Relaxed structures: Ca2SrP2O8

A uniaxial stress strained Ca2SrP2O8 along [0001]. Positive strain is tensile. Indices refer to the conventional cell of the ordered crystal (R-3m). The atoms and the rest of the lattice relaxed, so that the only stress is the imposed one.

Ca2SrP2O8 (R-3m), relaxed in r2SCAN (VASP):
{"group": "R-3m", "cell": {"a": 5.283, "c": 19.055}, "sites": [["Ca", "6c", 0, 0, 0.2049], ["O", "6c", 0, 0, 0.3275], ["O", "18h", 0.0166, 0.5083, 0.231], ["P", "6c", 0, 0, 0.408], ["Sr", "3a", 0, 0, 0]]}

Ca2SrP2O8 (R-3m), relaxed in r2SCAN+rVV10 (VASP):
{"group": "R-3m", "cell": {"a": 5.255, "c": 19.003}, "sites": [["Ca", "6c", 0, 0, 0.2047], ["O", "6c", 0, 0, 0.3274], ["O", "18h", 0.0153, 0.5076, 0.2307], ["P", "6c", 0, 0, 0.4081], ["Sr", "3a", 0, 0, 0]]}

Ca2SrP2O8 (R-3m), relaxed in PBEsol+D3(BJ) (SIESTA):
{"group": "R-3m", "cell": {"a": 5.197, "c": 18.904}, "sites": [["Ca", "6c", 0, 0, 0.2056], ["O", "6c", 0, 0, 0.3266], ["O", "18h", 0.008, 0.504, 0.2297], ["P", "6c", 0, 0, 0.4088], ["Sr", "3a", 0, 0, 0]]}

Ca2SrP2O8 (R-3m), +1.2% uniaxial strain along [0001], relaxed in r2SCAN (VASP):
{"group": "R-3m", "cell": {"a": 5.266, "c": 19.283}, "sites": [["Ca", "6c", 0, 0, 0.2057], ["O", "6c", 0, 0, 0.3284], ["O", "18h", 0.0158, 0.5079, 0.2311], ["P", "6c", 0, 0, 0.4081], ["Sr", "3a", 0, 0, 0]]}

Ca2SrP2O8 (R-3m), +1.2% uniaxial strain along [0001], relaxed in PBEsol (Quantum ESPRESSO):
{"group": "R-3m", "cell": {"a": 5.251, "c": 19.179}, "sites": [["Ca", "6c", 0, 0, 0.2058], ["O", "6c", 0, 0, 0.3273], ["O", "18h", 0.0125, 0.5063, 0.2309], ["P", "6c", 0, 0, 0.408], ["Sr", "3a", 0, 0, 0]]}

Ca2SrP2O8 (R-3m), +1.2% uniaxial strain along [0001], relaxed in r2SCAN+rVV10 (VASP):
{"group": "R-3m", "cell": {"a": 5.239, "c": 19.231}, "sites": [["Ca", "6c", 0, 0, 0.2053], ["O", "6c", 0, 0, 0.3282], ["O", "18h", 0.0145, 0.5073, 0.2308], ["P", "6c", 0, 0, 0.4082], ["Sr", "3a", 0, 0, 0]]}

Ca2SrP2O8 (R-3m), +1.2% uniaxial strain along [0001], relaxed in PBEsol+D3(BJ) (SIESTA):
{"group": "R-3m", "cell": {"a": 5.181, "c": 19.13}, "sites": [["Ca", "6c", 0, 0, 0.2063], ["O", "6c", 0, 0, 0.3275], ["O", "18h", 0.0072, 0.5036, 0.2298], ["P", "6c", 0, 0, 0.4088], ["Sr", "3a", 0, 0, 0]]}

Ca2SrP2O8 (R-3m), +2.4% uniaxial strain along [0001], relaxed in r2SCAN (VASP):
{"group": "R-3m", "cell": {"a": 5.251, "c": 19.511}, "sites": [["Ca", "6c", 0, 0, 0.2064], ["O", "6c", 0, 0, 0.3293], ["O", "18h", 0.0151, 0.5076, 0.2312], ["P", "6c", 0, 0, 0.4081], ["Sr", "3a", 0, 0, 0]]}

Ca2SrP2O8 (R-3m), +2.4% uniaxial strain along [0001], relaxed in PBEsol (Quantum ESPRESSO):
{"group": "R-3m", "cell": {"a": 5.236, "c": 19.407}, "sites": [["Ca", "6c", 0, 0, 0.2066], ["O", "6c", 0, 0, 0.3282], ["O", "18h", 0.0118, 0.5059, 0.231], ["P", "6c", 0, 0, 0.408], ["Sr", "3a", 0, 0, 0]]}

Ca2SrP2O8 (R-3m), +2.4% uniaxial strain along [0001], relaxed in r2SCAN+rVV10 (VASP):
{"group": "R-3m", "cell": {"a": 5.225, "c": 19.459}, "sites": [["Ca", "6c", 0, 0, 0.206], ["O", "6c", 0, 0, 0.3291], ["O", "18h", 0.0138, 0.5069, 0.2309], ["P", "6c", 0, 0, 0.4082], ["Sr", "3a", 0, 0, 0]]}

Ca2SrP2O8 (R-3m), +2.4% uniaxial strain along [0001], relaxed in PBEsol+D3(BJ) (SIESTA):
{"group": "R-3m", "cell": {"a": 5.167, "c": 19.356}, "sites": [["Ca", "6c", 0, 0, 0.2069], ["O", "6c", 0, 0, 0.3283], ["O", "18h", 0.0065, 0.5033, 0.2299], ["P", "6c", 0, 0, 0.4088], ["Sr", "3a", 0, 0, 0]]}

Ca2SrP2O8 (R-3m), +3.6% uniaxial strain along [0001], relaxed in r2SCAN (VASP):
{"group": "R-3m", "cell": {"a": 5.238, "c": 19.74}, "sites": [["Ca", "6c", 0, 0, 0.207], ["O", "6c", 0, 0, 0.3302], ["O", "18h", 0.0145, 0.5072, 0.2313], ["P", "6c", 0, 0, 0.4082], ["Sr", "3a", 0, 0, 0]]}

Ca2SrP2O8 (R-3m), +3.6% uniaxial strain along [0001], relaxed in PBEsol (Quantum ESPRESSO):
{"group": "R-3m", "cell": {"a": 5.222, "c": 19.634}, "sites": [["Ca", "6c", 0, 0, 0.2073], ["O", "6c", 0, 0, 0.329], ["O", "18h", 0.0112, 0.5056, 0.2312], ["P", "6c", 0, 0, 0.408], ["Sr", "3a", 0, 0, 0]]}

Ca2SrP2O8 (R-3m), +3.6% uniaxial strain along [0001], relaxed in r2SCAN+rVV10 (VASP):
{"group": "R-3m", "cell": {"a": 5.211, "c": 19.687}, "sites": [["Ca", "6c", 0, 0, 0.2065], ["O", "6c", 0, 0, 0.33], ["O", "18h", 0.0132, 0.5066, 0.231], ["P", "6c", 0, 0, 0.4083], ["Sr", "3a", 0, 0, 0]]}

Ca2SrP2O8 (R-3m), +3.6% uniaxial strain along [0001], relaxed in PBEsol+D3(BJ) (SIESTA):
{"group": "R-3m", "cell": {"a": 5.154, "c": 19.583}, "sites": [["Ca", "6c", 0, 0, 0.2074], ["O", "6c", 0, 0, 0.3291], ["O", "18h", 0.0059, 0.503, 0.2301], ["P", "6c", 0, 0, 0.4087], ["Sr", "3a", 0, 0, 0]]}

Ca2SrP2O8 (R-3m), +3.6% uniaxial strain along [0001], other dimensions held, relaxed in r2SCAN (VASP):
{"group": "R-3m", "cell": {"a": 5.283, "c": 19.74}, "sites": [["Ca", "6c", 0, 0, 0.2074], ["O", "6c", 0, 0, 0.33], ["O", "18h", 0.0164, 0.5082, 0.2316], ["P", "6c", 0, 0, 0.408], ["Sr", "3a", 0, 0, 0]]}

Ca2SrP2O8 (R-3m), +3.6% uniaxial strain along [0001], other dimensions held, relaxed in PBEsol (Quantum ESPRESSO):
{"group": "R-3m", "cell": {"a": 5.268, "c": 19.634}, "sites": [["Ca", "6c", 0, 0, 0.2077], ["O", "6c", 0, 0, 0.3288], ["O", "18h", 0.0131, 0.5066, 0.2315], ["P", "6c", 0, 0, 0.4078], ["Sr", "3a", 0, 0, 0]]}

Ca2SrP2O8 (R-3m), +3.6% uniaxial strain along [0001], other dimensions held, relaxed in r2SCAN+rVV10 (VASP):
{"group": "R-3m", "cell": {"a": 5.255, "c": 19.687}, "sites": [["Ca", "6c", 0, 0, 0.2068], ["O", "6c", 0, 0, 0.3299], ["O", "18h", 0.015, 0.5075, 0.2313], ["P", "6c", 0, 0, 0.4081], ["Sr", "3a", 0, 0, 0]]}

Ca2SrP2O8 (R-3m), +3.6% uniaxial strain along [0001], other dimensions held, relaxed in PBEsol+D3(BJ) (SIESTA):
{"group": "R-3m", "cell": {"a": 5.197, "c": 19.583}, "sites": [["Ca", "6c", 0, 0, 0.2076], ["O", "6c", 0, 0, 0.329], ["O", "18h", 0.0077, 0.5038, 0.2303], ["P", "6c", 0, 0, 0.4086], ["Sr", "3a", 0, 0, 0]]}
